Relaxed structures from a DFT study of F on N's site in BN (F-43m)

They can include metastable forms and reference structures, such as a clean host or a free molecule. Learned potentials proposed many of the starting structures, and made any amorphous part.

A periodic cell (B64FN63, charge +2), relaxed in r2SCAN:
128
Lattice="-7.2194 0 7.2194 0 7.2194 7.2194 -7.2194 7.2194 0" pbc="T T T"
B -1.825 3.63 1.82
B -3.59 5.394 1.818
B -5.273 7.073 1.943
B -0.155 1.957 1.958
N -2.71 2.708 2.709
N -4.509 4.508 2.708
N -6.312 6.316 2.704
N -8.12 8.126 2.705
B -1.825 1.817 3.631
B -3.608 3.611 3.612
B -0.013 3.629 3.631
B -9.023 5.413 3.609
B -5.401 5.394 3.629
B -1.805 5.414 3.613
B -7.213 7.223 3.627
B -3.591 7.205 3.628
B -5.42 9.017 3.626
N -4.509 2.708 4.508
N -6.316 4.511 4.51
N -2.706 4.512 4.512
N -8.118 6.318 4.508
N -4.509 6.314 4.514
N -9.926 8.12 4.51
N -6.316 8.12 4.514
N -8.124 9.928 4.515
B -3.588 1.817 5.394
B -5.401 3.629 5.394
B -1.805 3.611 5.416
B -7.217 5.416 5.418
B -3.607 5.413 5.415
B -0.01 5.396 5.398
B -9.02 7.219 5.418
B -5.413 7.217 5.423
B -1.821 7.207 5.398
B -7.219 9.024 5.423
B -3.612 9.021 5.418
B -5.415 10.824 5.418
N -6.311 2.703 6.318
N -8.118 4.507 6.318
N -4.509 4.514 6.314
N -9.929 6.318 6.318
N -6.316 6.316 6.316
N -2.708 6.315 6.315
N -11.731 8.126 6.315
N -8.12 8.12 6.316
N -4.512 8.12 6.316
N -9.923 9.928 6.314
N -6.316 9.925 6.316
N -8.123 11.729 6.315
B -5.266 1.951 7.068
B -0.123 7.09 7.093
B -7.213 3.625 7.225
B -3.589 3.628 7.207
B -9.02 5.416 7.22
B -5.413 5.422 7.219
B -1.821 5.397 7.209
B -10.811 7.223 7.224
B -7.217 7.22 7.222
B -3.616 7.218 7.219
B -9.014 9.023 7.219
B -5.415 9.02 7.222
B -1.821 9.017 7.224
B -7.219 10.82 7.219
B -3.612 10.824 7.22
B -5.418 12.615 7.223
N -8.119 2.704 8.126
N -9.926 4.511 8.121
N -6.317 4.513 8.12
N -11.731 6.316 8.124
N -8.121 6.316 8.12
N -4.512 6.316 8.12
F -13.542 8.086 8.107
N -9.922 8.12 8.12
N -6.316 8.12 8.121
N -2.708 8.121 8.12
N -11.735 9.921 8.115
N -8.121 9.925 8.12
N -4.511 9.925 8.121
N -9.926 11.73 8.12
N -6.316 11.727 8.12
N -8.118 13.537 8.116
B -5.42 3.625 9.018
B -7.219 5.422 9.025
B -3.613 5.416 9.023
B -9.015 7.217 9.025
B -5.415 7.22 9.023
B -1.821 7.222 9.019
B -10.812 9.016 9.018
B -7.216 9.021 9.023
B -3.617 9.023 9.025
B -9.02 10.824 9.023
B -5.413 10.819 9.025
B -7.214 12.615 9.019
N -8.123 4.514 9.928
N -9.923 6.314 9.927
N -6.316 6.316 9.925
N -11.736 8.116 9.92
N -8.121 8.12 9.925
N -4.511 8.121 9.925
N -13.541 9.921 9.921
N -9.929 9.921 9.922
N -6.315 9.925 9.925
N -11.734 11.727 9.922
N -8.118 11.731 9.923
N -9.924 13.537 9.923
B -5.415 5.416 10.825
B -7.219 7.217 10.821
B -3.612 7.219 10.825
B -9.02 9.021 10.826
B -5.413 9.023 10.821
B -10.829 10.826 10.828
B -7.217 10.823 10.826
N -8.122 6.315 11.729
N -9.926 8.12 11.729
N -6.316 8.12 11.727
N -11.733 9.922 11.727
N -8.118 9.923 11.732
N -13.536 11.73 11.729
N -9.926 11.729 11.729
N -11.732 13.537 11.732
B -5.418 7.222 12.616
B -7.214 9.017 12.617
B -9.023 10.827 12.634
B -10.828 12.632 12.633
N -8.117 8.116 13.539
N -9.923 9.923 13.538
N -11.733 11.732 13.537
N -13.539 13.536 13.536

A periodic cell (B64FN63), relaxed in r2SCAN:
128
Lattice="-7.2194 0 7.2194 0 7.2194 7.2194 -7.2194 7.2194 0" pbc="T T T"
B -1.809 3.613 1.806
B -3.599 5.403 1.807
B -0.101 1.902 1.922
B -5.287 7.092 1.941
N -2.705 2.704 2.702
N -4.507 4.505 2.702
N -6.309 6.303 2.714
N -8.129 8.123 2.716
B -3.607 3.604 3.605
B 0 3.615 3.616
B -5.407 5.4 3.617
B -7.219 7.213 3.612
B -3.597 7.211 3.615
B -9.03 9.023 3.617
N -4.508 2.704 4.499
N -6.314 4.51 4.504
N -2.703 4.508 4.507
N -8.118 6.313 4.509
N -4.507 6.312 4.511
N -9.921 8.118 4.505
N -6.313 8.117 4.509
N -8.119 9.923 4.51
B -3.599 1.805 5.403
B -5.407 3.612 5.403
B -7.215 5.41 5.413
B -3.608 5.412 5.415
B 0 5.403 5.403
B -12.626 7.214 5.412
B -9.021 7.216 5.413
B -5.41 7.214 5.415
B -7.216 9.021 5.415
B -3.606 9.019 5.413
B -9.018 10.823 5.414
B -5.411 10.825 5.413
N -6.315 2.715 6.298
N -8.117 4.506 6.313
N -4.508 4.514 6.31
N -9.925 6.314 6.314
N -6.314 6.313 6.312
N -2.709 6.313 6.31
N -11.716 8.117 6.298
N -8.118 8.117 6.312
N -4.508 8.118 6.312
N -9.916 9.923 6.31
N -6.312 9.922 6.313
N -8.118 11.722 6.31
B -5.228 1.983 7.032
B -0.17 7.041 7.039
B -7.214 3.603 7.214
B -3.601 3.611 7.21
B -9.019 5.412 7.215
B -5.408 5.413 7.215
B -1.806 5.404 7.211
B -10.828 7.218 7.213
B -7.216 7.215 7.215
B -3.609 7.213 7.215
B -9.017 9.023 7.214
B -5.411 9.02 7.216
B -7.218 10.822 7.214
N -8.117 2.702 8.125
N -9.923 4.508 8.116
N -6.312 4.506 8.116
N -11.731 6.316 8.123
N -8.118 6.313 8.116
N -4.508 6.313 8.117
N -9.925 8.119 8.116
N -6.313 8.117 8.117
N -2.701 8.117 8.116
N -11.716 9.934 8.119
N -8.117 9.922 8.117
N -4.508 9.922 8.116
N -9.923 11.727 8.115
N -6.314 11.729 8.116
N -8.128 13.521 8.118
F -13.587 8.137 8.284
B -7.214 5.412 9.021
B -9.019 7.216 9.021
B -5.41 7.214 9.021
B -10.826 9.024 9.023
B -7.216 9.021 9.021
B -3.607 9.019 9.021
B -12.627 10.825 9.023
B -9.019 10.824 9.02
B -5.411 10.823 9.021
B -10.826 12.63 9.02
B -7.219 12.629 9.023
B -9.021 14.431 9.024
N -8.118 4.51 9.922
N -9.92 6.312 9.921
N -6.312 6.312 9.921
N -11.72 8.114 9.931
N -8.118 8.118 9.92
N -4.508 8.117 9.92
N -13.539 9.931 9.933
N -9.923 9.922 9.921
N -6.313 9.923 9.92
N -11.727 11.726 9.921
N -8.118 11.727 9.921
N -9.922 13.531 9.921
B -9.019 5.411 10.824
B -7.216 7.215 10.822
B -12.629 9.022 10.831
B -9.019 9.021 10.823
B -5.41 9.021 10.821
B -10.826 10.824 10.824
B -7.217 10.824 10.823
B -12.628 12.631 10.823
B -9.019 12.63 10.824
B -10.826 14.433 10.823
N -8.119 6.312 11.719
N -9.924 8.117 11.724
N -6.313 8.118 11.726
N -11.728 9.922 11.728
N -8.118 9.923 11.726
N -13.532 11.725 11.724
N -9.923 11.727 11.726
N -11.727 13.532 11.726
B -9.027 7.212 12.622
B -7.218 9.023 12.631
B -9.019 10.823 12.631
B -10.826 12.631 12.631
N -8.127 8.118 13.518
N -9.921 9.921 13.532
N -11.728 11.729 13.533
N -13.531 13.522 13.519
B -9.018 9.018 14.433
B -10.826 10.823 14.434
B -12.632 12.632 14.433

A periodic cell (B64FN63, charge +1, atomic moments summing to 0.5 μB), relaxed in r2SCAN:
128
Lattice="-7.2194 0 7.2194 0 7.2194 7.2194 -7.2194 7.2194 0" pbc="T T T"
B -1.818 3.619 1.81
B -3.597 5.397 1.81
B -0.127 1.93 1.939
B -5.295 7.1 1.928
N -2.71 2.705 2.704
N -4.511 4.505 2.703
N -6.31 6.312 2.705
N -8.123 8.124 2.706
B -1.819 1.808 3.621
B -3.61 3.606 3.607
B -0.007 3.621 3.622
B -5.408 5.397 3.619
B -1.805 5.411 3.607
B -7.217 7.217 3.617
B -3.596 7.209 3.621
B -5.415 9.02 3.619
N -4.511 2.704 4.503
N -6.318 4.509 4.506
N -2.708 4.507 4.506
N -8.121 6.314 4.507
N -4.511 6.31 4.509
N -9.925 8.117 4.505
N -6.316 8.119 4.508
N -8.123 9.924 4.51
B -3.595 1.807 5.396
B -5.407 3.621 5.396
B -1.805 3.605 5.412
B -7.219 5.412 5.415
B -3.61 5.41 5.411
B -0.007 5.394 5.395
B -9.023 7.216 5.415
B -5.413 7.215 5.416
B -1.822 7.207 5.396
B -7.22 9.021 5.417
B -3.61 9.019 5.415
B -5.415 10.824 5.415
N -6.31 2.706 6.309
N -8.119 4.504 6.316
N -4.51 4.511 6.31
N -9.93 6.316 6.317
N -6.316 6.313 6.312
N -2.714 6.309 6.31
N -11.728 8.124 6.309
N -8.122 8.118 6.314
N -4.513 8.117 6.313
N -9.924 9.924 6.309
N -6.317 9.922 6.313
N -8.124 11.721 6.31
B -0.177 7.039 7.04
B -5.256 1.958 7.064
B -7.214 3.611 7.22
B -3.595 3.62 7.21
B -9.022 5.412 7.217
B -5.413 5.414 7.215
B -1.819 5.396 7.209
B -10.824 7.22 7.22
B -7.218 7.216 7.217
B -3.614 7.214 7.216
B -9.02 9.022 7.216
B -5.415 9.019 7.218
B -1.809 9.013 7.218
B -7.221 10.82 7.216
B -3.612 10.823 7.216
B -5.42 12.626 7.218
N -8.117 2.699 8.125
N -9.926 4.507 8.117
N -6.316 4.508 8.118
N -11.734 6.316 8.126
N -8.122 6.313 8.117
N -4.512 6.312 8.116
N -9.926 8.118 8.118
N -6.317 8.117 8.117
N -2.706 8.117 8.117
N -11.724 9.929 8.114
N -8.122 9.922 8.117
N -4.512 9.922 8.117
N -9.928 11.727 8.116
N -6.318 11.728 8.116
N -8.13 13.523 8.114
F -13.49 8.134 8.224
B -5.415 3.615 9.02
B -7.22 5.415 9.021
B -3.611 5.413 9.021
B -9.019 7.216 9.023
B -5.414 7.216 9.02
B -1.81 7.216 9.017
B -10.819 9.019 9.021
B -7.218 9.02 9.02
B -3.614 9.02 9.021
B -9.022 10.824 9.021
B -5.416 10.821 9.021
B -7.219 12.623 9.018
N -8.124 4.51 9.923
N -9.925 6.311 9.923
N -6.316 6.312 9.92
N -11.726 8.112 9.928
N -8.121 8.118 9.922
N -4.511 8.118 9.921
N -13.543 9.927 9.928
N -9.927 9.921 9.921
N -6.316 9.922 9.922
N -11.733 11.727 9.921
N -8.12 11.729 9.921
N -9.924 13.535 9.92
B -5.415 5.413 10.825
B -7.219 7.214 10.82
B -3.613 7.215 10.824
B -9.022 9.02 10.824
B -5.414 9.019 10.822
B -10.829 10.826 10.826
B -7.22 10.822 10.824
B -9.024 12.631 10.825
N -8.124 6.311 11.72
N -9.929 8.117 11.725
N -6.318 8.117 11.727
N -11.732 9.922 11.727
N -8.119 9.92 11.729
N -13.536 11.725 11.724
N -9.926 11.728 11.728
N -11.734 13.534 11.729
B -5.418 7.217 12.626
B -7.218 9.016 12.627
B -9.023 10.823 12.632
B -10.83 12.631 12.632
N -8.13 8.113 13.521
N -9.923 9.92 13.536
N -11.734 11.731 13.535
N -13.541 13.524 13.521

A periodic cell (B64FN63), relaxed in r2SCAN:
128
Lattice="-7.2194 0 7.2194 0 7.2194 7.2194 -7.2194 7.2194 0" pbc="T T T"
B -3.613 3.619 0.011
B -5.416 5.427 0.015
B -3.613 1.815 1.818
B -5.416 3.618 1.819
B -1.816 3.632 1.824
B -7.221 5.425 1.82
B -3.599 5.413 1.823
B -9.024 7.228 1.818
B -5.315 7.131 1.925
B -0.158 1.973 1.976
N -2.711 2.718 2.719
N -4.512 4.52 2.721
N -6.308 6.318 2.731
N -8.131 8.136 2.724
B -3.612 0.009 3.621
B -5.415 1.816 3.62
B -1.813 1.818 3.633
B -7.223 3.62 3.621
B -3.611 3.62 3.62
B -0.003 3.632 3.633
B -9.025 5.429 3.621
B -5.413 5.415 3.634
B -1.806 5.425 3.623
B -7.22 7.231 3.625
B -3.6 7.226 3.633
B -5.415 9.034 3.623
N -4.511 2.72 4.515
N -6.319 4.524 4.521
N -2.709 4.521 4.526
N -8.121 6.33 4.523
N -4.513 6.328 4.526
N -9.926 8.132 4.522
N -6.317 8.133 4.524
N -8.122 9.939 4.527
B -7.222 1.817 5.431
B -3.603 1.819 5.419
B -9.025 3.619 5.428
B -5.41 3.628 5.42
B -10.832 5.426 5.427
B -7.221 5.426 5.429
B -3.614 5.429 5.43
B -0.004 5.418 5.42
B -12.634 7.231 5.432
B -9.025 7.23 5.43
B -5.415 7.23 5.432
B -1.813 7.223 5.419
B -7.223 9.035 5.432
B -3.611 9.036 5.428
B -9.023 10.836 5.432
B -5.416 10.839 5.429
N -6.316 2.729 6.318
N -8.122 4.521 6.329
N -4.511 4.529 6.326
N -9.93 6.328 6.33
N -6.319 6.328 6.329
N -2.715 6.327 6.327
N -11.722 8.134 6.317
N -8.124 8.132 6.33
N -4.512 8.135 6.329
N -9.923 9.938 6.327
N -6.318 9.937 6.329
N -8.124 11.736 6.326
B -5.241 1.995 7.055
B -0.18 7.058 7.056
B -9.021 1.815 7.23
B -7.22 3.618 7.23
B -3.605 3.627 7.229
B -9.023 5.426 7.231
B -5.413 5.428 7.231
B -1.811 5.42 7.228
B -10.831 7.231 7.233
B -7.221 7.23 7.233
B -3.614 7.227 7.232
B -9.023 9.038 7.233
B -5.416 9.035 7.232
B -7.223 10.837 7.231
N -8.126 2.722 8.139
N -9.929 4.523 8.13
N -6.317 4.521 8.132
N -11.722 6.318 8.145
N -8.123 6.327 8.134
N -4.514 6.327 8.133
N -9.93 8.133 8.134
N -6.318 8.132 8.133
N -2.708 8.133 8.132
N -11.724 9.948 8.133
N -8.122 9.937 8.135
N -4.513 9.937 8.132
N -9.928 11.744 8.131
N -6.318 11.742 8.133
N -8.131 13.538 8.133
F -13.423 8.017 8.279
B -7.218 5.427 9.038
B -3.613 5.427 9.038
B -9.023 7.231 9.038
B -5.414 7.229 9.039
B -10.831 9.037 9.04
B -7.22 9.035 9.039
B -12.631 10.839 9.039
B -9.025 10.841 9.036
N -8.123 4.528 9.939
N -9.924 6.326 9.939
N -6.317 6.327 9.938
N -11.721 8.123 9.95
N -8.124 8.134 9.938
N -4.513 8.133 9.938
N -13.542 9.946 9.945
N -9.928 9.938 9.937
N -6.319 9.938 9.938
N -11.733 11.741 9.937
N -8.123 11.745 9.937
N -9.927 13.549 9.936
B -7.222 7.229 10.838
B -9.025 9.037 10.841
B -10.832 10.839 10.841
B -12.632 12.646 10.841
N -8.123 6.325 11.734
N -9.929 8.132 11.742
N -6.319 8.133 11.743
N -11.735 9.936 11.741
N -8.123 9.936 11.744
N -13.536 11.742 11.743
N -9.927 11.743 11.742
N -11.734 13.55 11.745
N -8.134 8.132 13.536
N -9.925 9.936 13.549
N -11.734 11.745 13.549
N -13.539 13.538 13.537

A periodic cell (B140FN139, charge +2), relaxed in r2SCAN:
280
Lattice="0 -10.829 -7.2194 10.829 7.2194 0 7.2194 0 10.829" pbc="T T T"
F 0.896 -9.948 -6.328
N 2.703 -8.126 -6.326
N 9.929 -4.51 -6.324
B 3.626 -9.031 -5.421
B 1.798 -7.202 -5.421
B 5.419 -7.219 -5.416
B 7.215 -5.415 -5.416
B 9.006 -3.604 -5.42
B 10.672 -1.65 -5.259
N 2.703 -9.935 -4.516
N 0.893 -8.125 -4.516
N 4.507 -8.126 -4.517
N 2.702 -6.322 -4.517
N 6.316 -6.317 -4.513
N 4.51 -4.513 -4.511
N 8.125 -4.507 -4.516
N 6.315 -2.707 -4.511
N 9.928 -2.698 -4.514
B 1.798 -9.031 -3.593
B 3.608 -7.221 -3.612
B 7.221 -7.219 -3.611
B 1.803 -5.41 -3.609
B 5.412 -5.415 -3.61
B 9.025 -5.412 -3.611
B 3.608 -3.608 -3.609
B 7.213 -3.608 -3.609
B 10.835 -3.603 -3.592
B 5.41 -1.803 -3.607
B 8.994 -1.788 -3.58
B 10.812 0.028 -3.581
N 2.702 -8.127 -2.712
N 6.316 -8.121 -2.71
N 4.509 -6.32 -2.71
N 8.124 -6.313 -2.71
N 2.707 -4.512 -2.707
N 6.317 -4.512 -2.708
N 9.931 -4.506 -2.713
N 4.509 -2.705 -2.703
N 8.118 -2.706 -2.704
N 11.732 -2.707 -2.704
N 6.313 -0.901 -2.703
N 9.921 -0.897 -2.7
N 8.119 0.905 -2.705
N 11.731 0.905 -2.704
B 3.61 -9.026 -1.801
B 5.414 -7.22 -1.807
B 3.609 -5.417 -1.805
B 7.219 -5.414 -1.805
B 10.831 -5.412 -1.803
B 1.804 -3.614 -1.805
B 5.414 -3.61 -1.804
B 9.024 -3.607 -1.801
B 12.636 -3.613 -1.795
B 3.608 -1.804 -1.802
B 7.214 -1.802 -1.797
B 10.826 -1.801 -1.793
B 5.416 0.002 -1.803
B 9.017 0.007 -1.793
B 12.632 -0.001 -1.8
B 7.218 1.806 -1.804
B 10.825 1.808 -1.799
N 4.512 -8.122 -0.902
N 8.122 -8.121 -0.904
N 2.708 -6.319 -0.903
N 6.317 -6.318 -0.902
N 9.928 -6.312 -0.906
N 4.511 -4.512 -0.902
N 8.123 -4.51 -0.905
N 11.732 -4.511 -0.903
N 2.703 -2.704 -0.898
N 6.314 -2.706 -0.9
N 9.927 -2.705 -0.902
N 13.536 -2.708 -0.903
N 0.895 -0.901 -0.9
N 4.506 -0.898 -0.897
N 8.119 -0.901 -0.9
N 11.731 -0.903 -0.901
N 6.316 0.903 -0.901
N 9.925 0.905 -0.9
N 8.119 2.707 -0.902
N 11.731 2.708 -0.901
N 9.921 4.507 -0.906
B 5.414 -9.026 -0.004
B 3.61 -7.22 0.002
B 7.221 -7.219 -0.006
B 5.415 -5.415 0
B 9.027 -5.407 -0.005
B 12.635 -5.414 -0.001
B 3.61 -3.616 0.002
B 7.22 -3.609 0.001
B 10.83 -3.607 0.002
B 14.435 -3.612 -0.003
B 1.799 -1.823 0.006
B 5.418 -1.805 0.003
B 9.023 -1.803 0.004
B 12.633 -1.804 0.005
B 3.627 0.005 0.007
B 7.221 0.001 0.003
B 10.828 0.001 0.004
B 5.425 1.807 -0.003
B 9.022 1.804 0.002
B 12.634 1.8 0.001
B 7.216 3.606 -0.003
B 10.825 3.6 -0.001
B 8.999 5.39 -0.014
N 6.322 -8.126 0.906
N 4.516 -6.32 0.905
N 8.123 -6.314 0.899
N 11.734 -6.314 0.9
N 2.708 -4.514 0.903
N 6.319 -4.515 0.904
N 9.928 -4.51 0.9
N 13.536 -4.512 0.9
N 4.515 -2.711 0.904
N 8.121 -2.707 0.902
N 11.732 -2.706 0.902
N 15.339 -2.708 0.9
N 2.705 -0.901 0.912
N 6.317 -0.902 0.904
N 9.927 -0.902 0.903
N 13.538 -0.903 0.904
N 4.514 0.903 0.903
N 8.121 0.903 0.903
N 11.732 0.903 0.903
N 6.316 2.707 0.902
N 9.926 2.708 0.903
N 8.119 4.51 0.902
N 11.732 4.509 0.903
B 7.225 -9.03 1.787
B 5.417 -7.221 1.807
B 9.04 -7.191 1.776
B 3.612 -5.418 1.807
B 7.222 -5.411 1.805
B 10.836 -5.403 1.798
B 5.422 -3.615 1.808
B 9.026 -3.606 1.804
B 12.633 -3.607 1.803
B 16.219 -3.624 1.78
B 3.637 -1.833 1.821
B 7.223 -1.806 1.806
B 10.828 -1.804 1.806
B 14.435 -1.806 1.805
B 5.426 -0.003 1.809
B 9.025 -0.001 1.806
B 12.633 -0.001 1.807
B 7.224 1.804 1.806
B 10.829 1.801 1.806
B 9.024 3.606 1.804
B 12.637 3.598 1.809
B 10.834 5.397 1.8
B 1.951 -0.149 1.951
N 6.32 -9.934 2.711
N 8.131 -8.124 2.71
N 6.323 -6.323 2.713
N 9.932 -6.31 2.702
N 4.517 -4.516 2.709
N 8.123 -4.512 2.708
N 11.734 -4.51 2.706
N 15.336 -4.516 2.703
N 6.319 -2.709 2.709
N 9.927 -2.707 2.708
N 13.537 -2.707 2.707
N 4.518 -0.907 2.713
N 8.121 -0.902 2.708
N 11.732 -0.902 2.708
N 15.346 -0.907 2.712
N 6.318 0.903 2.707
N 9.927 0.903 2.707
N 13.538 0.901 2.708
N 8.123 2.709 2.707
N 11.733 2.706 2.708
N 9.931 4.517 2.703
N 13.542 4.505 2.713
N 11.74 6.319 2.705
B 9.177 -8.873 3.456
B 7.226 -7.202 3.616
B 10.857 -7.191 3.593
B 5.417 -5.412 3.612
B 9.028 -5.403 3.607
B 12.637 -5.409 3.606
B 7.222 -3.607 3.61
B 10.83 -3.606 3.609
B 14.429 -3.611 3.606
B 5.425 -1.811 3.617
B 9.025 -1.804 3.609
B 12.63 -1.804 3.61
B 16.226 -1.811 3.615
B 3.637 -0.016 3.636
B 7.223 -0.001 3.61
B 10.829 0 3.61
B 14.434 0 3.611
B 5.419 1.803 3.609
B 9.026 1.803 3.609
B 12.635 1.802 3.611
B 10.83 3.605 3.61
B 14.446 3.6 3.616
B 12.649 5.387 3.637
N 8.122 -6.314 4.512
N 11.734 -6.314 4.512
N 6.318 -4.513 4.513
N 9.926 -4.511 4.512
N 13.536 -4.511 4.512
N 4.514 -2.71 4.514
N 8.122 -2.708 4.513
N 11.732 -2.707 4.513
N 15.338 -2.707 4.513
N 6.319 -0.903 4.515
N 9.927 -0.902 4.512
N 13.535 -0.902 4.514
N 17.149 -0.905 4.522
N 4.514 0.902 4.514
N 8.122 0.903 4.512
N 11.732 0.903 4.512
N 15.339 0.905 4.513
N 9.927 2.709 4.511
N 13.537 2.707 4.514
N 11.733 4.51 4.514
N 13.541 6.312 4.518
B 7.216 -5.404 5.417
B 10.828 -5.409 5.413
B 5.415 -3.611 5.415
B 9.025 -3.605 5.414
B 12.629 -3.609 5.415
B 7.221 -1.807 5.414
B 10.828 -1.803 5.413
B 14.426 -1.801 5.418
B 5.419 -0.003 5.418
B 9.025 0 5.411
B 12.631 0.002 5.415
B 16.214 0.028 5.431
B 7.22 1.805 5.41
B 10.831 1.806 5.411
B 14.434 1.809 5.418
B 9.026 3.612 5.411
B 12.637 3.606 5.419
B 14.444 5.407 5.423
N 8.121 -4.513 6.316
N 6.317 -2.71 6.316
N 9.926 -2.706 6.319
N 8.122 -0.903 6.317
N 11.73 -0.902 6.319
N 15.333 -0.897 6.323
N 6.318 0.902 6.317
N 9.927 0.904 6.316
N 13.536 0.904 6.318
N 17.14 0.908 6.322
N 11.733 2.708 6.316
N 15.339 2.708 6.318
N 13.537 4.511 6.318
N 15.342 6.315 6.317
B 7.217 -3.613 7.216
B 9.023 -1.805 7.215
B 7.218 -0.004 7.21
B 10.829 0.001 7.215
B 14.428 0.007 7.228
B 9.028 1.808 7.207
B 12.638 1.808 7.215
B 16.236 1.813 7.225
B 10.836 3.618 7.209
B 14.438 3.609 7.219
B 16.239 5.407 7.212
N 8.121 -2.71 8.12
N 6.313 -0.907 8.117
N 9.923 -0.898 8.127
N 8.122 0.903 8.119
N 11.734 0.904 8.119
N 9.932 2.713 8.114
N 13.537 2.708 8.12
N 17.144 2.707 8.123
N 15.339 4.51 8.12
B 7.206 -1.83 9
B 9.018 0.005 9.007
B 10.857 1.82 8.996
B 12.642 3.615 9.017
B 16.236 3.603 9.02
B 14.432 5.411 9.017
N 9.925 0.911 9.928
N 11.737 2.712 9.921
N 13.536 4.513 9.925
B 17.912 7.082 10.693
